Crystal record: TiMoSe2S2 (P-6m2)

TiMoSe2S2 was modelled from WMoS4 (P-6m2; itself made from WS2 by substitution) by making a 2 + 2 superlattice of S and Se (0001) planes, then replacing W by Ti.

Method
Structure relaxed by PBE+D3(BJ) in the program GPAW. Also run on that structure: r2SCAN (our DFT code).

Computing times, on virtual CPUs of a shared Intel Xeon (Granite Rapids) server
Method | k-points | One run
PBE+D3(BJ) (GPAW) | 14×14×3 | 2 min on 2 CPUs
r2SCAN (our DFT code) | 14×14×3 | not given
One run is the wall time to compute the 6-atom cell from scratch, at fixed geometry with those k-points, plus any analysis of its bands, orbitals and charges, which differs between methods.

The density of states is a broadened average over interpolated bands, and can be 20% or more from the value at the Fermi level itself. The formation energy's elemental references include the S8 molecule.

Structure
{"space_group": "P-6m2 (No. 187)", "abc_angstrom": [3.273, 3.273, 12.271], "angles": [90, 90, 120], "sites": [["Se", "2i", 0.6667, 0.3333, 0.364], ["S", "2g", 0, 0, 0.1243], ["Mo", "1e", 0.6667, 0.3333, 0], ["Ti", "1b", 0, 0, 0.5]]}

Properties
Method | Formation energy (eV/atom) | Volume per atom (Å³) | Density of states at E_F (states/eV per atom)
PBE+D3(BJ) | −0.953 | 18.98 | 0.23
r2SCAN | n/a | n/a | 0.09

It has no band gap in PBE+D3(BJ), and the states at the Fermi level are mainly Ti d and Se p.